Relaxed structures: RuO4

In RuO4 at 6 GPa, every Ru atom was replaced by Fe or Os. Each began in the structure of RuO4, and the atoms and the lattice relaxed at 6 GPa within its symmetry.

RuO4 (I-42m), at 6 GPa, relaxed in r2SCAN+rVV10 (VASP):
{"group": "I-42m", "cell": {"a": 3.985, "c": 7.599}, "sites": [["O", "8i", 0.245, 0.245, 0.8729], ["Ru", "2a", 0, 0, 0]]}

RuO4 (I-42m), at 6 GPa, relaxed in optB88-vdW (SIESTA):
{"group": "I-42m", "cell": {"a": 3.996, "c": 7.671}, "sites": [["O", "8i", 0.2481, 0.2481, 0.8719], ["Ru", "2a", 0, 0, 0]]}

FeO4 (I-42m), at 6 GPa, relaxed in HSE06+D3 (VASP) (doubtful: two programs disagree under rVV10):
{"group": "I-42m", "cell": {"a": 3.928, "c": 7.455}, "sites": [["Fe", "2a", 0, 0, 0], ["O", "8i", 0.2304, 0.2304, 0.8785]]}

FeO4 (I-42m), at 6 GPa, relaxed in rVV10 (VASP) (doubtful: two programs disagree under rVV10):
{"group": "I-42m", "cell": {"a": 3.869, "c": 7.409}, "sites": [["Fe", "2a", 0, 0, 0], ["O", "8i", 0.2404, 0.2404, 0.8738]]}

FeO4 (I-42m), at 6 GPa, relaxed in r2SCAN+D3(BJ) (our DFT code) (doubtful: two programs disagree under rVV10):
{"group": "I-42m", "cell": {"a": 3.849, "c": 7.375}, "sites": [["Fe", "2a", 0, 0, 0], ["O", "8i", 0.2357, 0.2357, 0.8767]]}

FeO4 (I-42m), at 6 GPa, relaxed in LDA (Quantum ESPRESSO):
{"group": "I-42m", "cell": {"a": 3.75, "c": 7.21}, "sites": [["Fe", "2a", 0, 0, 0], ["O", "8i", 0.2418, 0.2418, 0.8731]]}

FeO4 (I-42m), at 6 GPa, relaxed in r2SCAN+rVV10 (VASP):
{"group": "I-42m", "cell": {"a": 3.822, "c": 7.348}, "sites": [["Fe", "2a", 0, 0, 0], ["O", "8i", 0.2399, 0.2399, 0.8747]]}

FeO4 (I-42m), at 6 GPa, relaxed in optB88-vdW (SIESTA):
{"group": "I-42m", "cell": {"a": 3.837, "c": 7.414}, "sites": [["Fe", "2a", 0, 0, 0], ["O", "8i", 0.2404, 0.2404, 0.8749]]}

OsO4 (I-42m), at 6 GPa, relaxed in HSE06+D3 (VASP) (doubtful: two programs disagree under rVV10):
{"group": "I-42m", "cell": {"a": 4.137, "c": 7.73}, "sites": [["O", "8i", 0.238, 0.238, 0.8746], ["Os", "2a", 0, 0, 0]]}

OsO4 (I-42m), at 6 GPa, relaxed in rVV10 (VASP) (doubtful: two programs disagree under rVV10):
{"group": "I-42m", "cell": {"a": 4.087, "c": 7.716}, "sites": [["O", "8i", 0.246, 0.246, 0.8719], ["Os", "2a", 0, 0, 0]]}

OsO4 (I-42m), at 6 GPa, relaxed in r2SCAN+D3(BJ) (our DFT code) (doubtful: two programs disagree under rVV10):
{"group": "I-42m", "cell": {"a": 4.056, "c": 7.661}, "sites": [["O", "8i", 0.2422, 0.2422, 0.8737], ["Os", "2a", 0, 0, 0]]}

OsO4 (I-42m), at 6 GPa, relaxed in LDA (Quantum ESPRESSO):
{"group": "I-42m", "cell": {"a": 3.976, "c": 7.526}, "sites": [["O", "8i", 0.2478, 0.2478, 0.8712], ["Os", "2a", 0, 0, 0]]}

OsO4 (I-42m), at 6 GPa, relaxed in r2SCAN+rVV10 (VASP):
{"group": "I-42m", "cell": {"a": 4.037, "c": 7.655}, "sites": [["O", "8i", 0.2454, 0.2454, 0.8726], ["Os", "2a", 0, 0, 0]]}

OsO4 (I-42m), at 6 GPa, relaxed in optB88-vdW (SIESTA):
{"group": "I-42m", "cell": {"a": 4.043, "c": 7.697}, "sites": [["O", "8i", 0.2468, 0.2468, 0.8723], ["Os", "2a", 0, 0, 0]]}
